Computed properties of CdZrO3 (Pnma)

CdZrO3 was built from CaZrO3 (Pnma) by replacing Ca by Cd.

r2SCAN: meta-GGA DFT (our DFT code), gave the structure
G0W0@r2SCAN: many-body GW (VASP), at the r2SCAN geometry
PBEsol: plane-wave DFT (our DFT code), relaxed for itself

Computing times, on virtual CPUs of a shared AMD EPYC server
Method | k-points | One run
r2SCAN (our DFT code) | 4×3×4 | 49 s on 1 CPU
PBEsol (our DFT code) | 4×3×4 | 29 s on 1 CPU
r2SCAN+D3(BJ)-ATM (our DFT code) | 4×3×4 | 28 s on 1 CPU
r2SCAN-L (VASP) | 4×3×4 | not given
HSE03 (our DFT code) | 2×2×2 | 59 s on 1 CPU
HSE06 (our DFT code) | 2×2×2 | 58 s on 1 CPU
G0W0@r2SCAN (VASP) | 3×2×3 | not given
evGW@r2SCAN (VASP) | 2×2×2 | not given
G0W0+BSE (VASP) | 4×3×4 | not given
One run is the wall time to compute the 20-atom cell from scratch, at fixed geometry with those k-points, plus any analysis of its bands, orbitals and charges, which differs between methods. The time of a method with +BSE in its name includes its semilocal bands and screening, but not the run whose gap it borrows.

The G0W0@r2SCAN gap is rough, as its basis and k-mesh aren't fully converged.

The crystal is orthorhombic (Pnma). Its primitive cell in extended XYZ format, in Å:
20
Lattice="5.6914 0 0 0 8.0329 0 0 0 5.5262" pbc="T T T"
O 2.546 2.008 3.381
O 3.146 6.025 2.145
O 0.3 6.025 0.618
O 5.391 2.008 4.908
O 1.089 4.498 3.799
O 4.603 3.535 1.728
O 1.757 3.535 1.036
O 3.934 4.498 4.491
O 3.934 7.551 4.491
O 1.757 0.482 1.036
O 4.603 0.482 1.728
O 1.089 7.551 3.799
Cd 0.26 2.008 2.711
Cd 5.432 6.025 2.815
Cd 2.586 6.025 5.474
Cd 3.105 2.008 0.052
Zr 0 0 0
Zr 2.846 0 2.763
Zr 2.846 4.016 2.763
Zr 0 4.016 0

Property | Method and value
Band gap (eV) | r2SCAN gives 3.21, G0W0@r2SCAN gives 3.97, PBEsol gives 2.61
Formation energy (eV/atom) | r2SCAN gives −2.712, PBEsol gives −2.490
Volume per atom (Å³) | r2SCAN gives 12.63, PBEsol gives 12.48
Bulk modulus (GPa) | PBEsol gives 178

In r2SCAN the gap is nearly direct; the valence edge is mainly O p; the conduction edge is mainly Cd s and O s. evGW@r2SCAN tends to overestimate gaps. The self-consistent evGW@r2SCAN in the program VASP gives a band gap of 4.21 eV. Excitons were added by the Bethe-Salpeter equation (G0W0+BSE, in VASP), on r2SCAN bands moved rigidly to the gap of G0W0@r2SCAN. The equation's k-mesh and limited bands can put its refractive index 5% off, or 10% near the absorption edge. Too narrow a borrowed gap puts the excitons too low by as much, and an index too high. In G0W0+BSE, the mean refractive index at 589 nm is 2.29.

At 0 K, r2SCAN finds it unstable, with imaginary vibration at the zone centre (down to 28i cm⁻¹).